Computed properties of Ta2Nb2WSi5 (R-3m)

This crystal was derived from Ta2Nb2WC5 (R-3m; itself made from TaC by substitution) by replacing C by Si.

Method
The geometry is from PBEsol (Quantum ESPRESSO, 50 Ry cutoff) under symmetry constraints. Single-point runs followed with LAK (VASP). Values from the machine-learned potential PET-OMat-S follow a separate relaxation.

Computing times, on virtual CPUs of a shared server
Method | k-points | One run
PBEsol (Quantum ESPRESSO) | 9×9×9 | 3.7 min on 8 CPUs
LAK (VASP) | 9×9×9 | not given
PET-OMat-S | n/a | under 1 s on 1 CPU
One run is the wall time to compute the 10-atom cell from scratch, at fixed geometry with those k-points, plus any analysis of its bands, orbitals and charges, which differs between methods.

A machine-learned potential finds that this structure, once disturbed, distorts and gains at least 324 meV per atom. The density of states is a broadened average over interpolated bands, and can be 20% or more from the value at the Fermi level itself.

Structure
Trigonal, R-3m (No. 166, hexagonal axes), with a = 3.590 Å, c = 43.840 Å
Si 6c (0, 0, 0.3019), 6c (0, 0, 0.0991), 3b (0, 0, 1/2)
Nb 6c (0, 0, 0.2011)
Ta 6c (0, 0, 0.3992)
W 3a (0, 0, 0)

Properties
Property | Method and value
Formation energy (eV/atom) | PBEsol gives −0.028, PET-OMat-S gives 0.006
Volume per atom (Å³) | PBEsol gives 16.31, PET-OMat-S gives 16.93
Bulk modulus (GPa) | PET-OMat-S gives 152
Density of states at E_F (states/eV per atom) | PBEsol gives 0.63, LAK gives 0.55

It has no band gap in PBEsol, and the states at the Fermi level are mainly Nb d, Ta d and W d.

Stability
At 0 K, PET-OMat-S finds it unstable, with imaginary vibration in a supercell of 40 atoms (down to 81i cm⁻¹).